Computed properties of W2MoS3Se3 (Cm)

The starting structure is that of WS2 (R3m), with 1/3 of the W replaced by Mo and 1/2 of the S replaced by Se in one ordered arrangement.

GPAW relaxed the cell in PBE+D3(BJ), with GPAW's PBE PAW data sets, plane waves to 500 eV, Gaussian smearing of 0.02 eV, D3(BJ) dispersion. That geometry also served for GLLB-SC (GPAW). A copy was also relaxed with the machine-learned potential SevenNet-0+D3(BJ).

Computing times, on virtual CPUs of a shared server
Method | k-points | One run
PBE+D3(BJ) (GPAW) | 8×8×8 | 8.4 min on 8 CPUs
GLLB-SC (GPAW) | 8×8×8 | 9.5 min on 4 CPUs
SevenNet-0+D3(BJ) | n/a | under 1 s on 1 CPU
One run is the wall time to compute the 9-atom cell from scratch, at fixed geometry with those k-points, plus any analysis of its bands, orbitals and charges, which differs between methods.

Spin-orbit coupling is left out of the properties listed below, though the crystal holds W. The formation energy's elemental references include the S8 molecule.

The crystal is monoclinic, Cm (No. 8), with a = 12.588 Å, b = 3.221 Å, c = 9.701 Å, β = 121.6°. Its sites are S 2a (0.6700, 0, 0.586), 2a (0.5548, 0, 0.862), 2a (0.3295, 0, 0.913); Se 2a (0.2283, 0, 0.188), 2a (0.9902, 0, 0.252), 2a (0.9036, 0, 0.530); Mo 2a (0.9949, 0, 0.994); W 2a (0.6685, 0, 0.337), 2a (0.3351, 0, 0.670).

Property | Method and value
Band gap (eV) | PBE+D3(BJ) gives 0.85, GLLB-SC gives 1.34
Formation energy (eV/atom) | PBE+D3(BJ) gives −0.787, SevenNet-0+D3(BJ) gives −0.846
Volume per atom (Å³) | PBE+D3(BJ) gives 18.61, SevenNet-0+D3(BJ) gives 18.67
Bulk modulus (GPa) | SevenNet-0+D3(BJ) gives 59

In PBE+D3(BJ) the gap is indirect; the valence edge is mainly W d and Mo d; the conduction edge is mainly W d and Mo d.

At 0 K, SevenNet-0+D3(BJ) finds no imaginary vibration in a supercell of 72 atoms.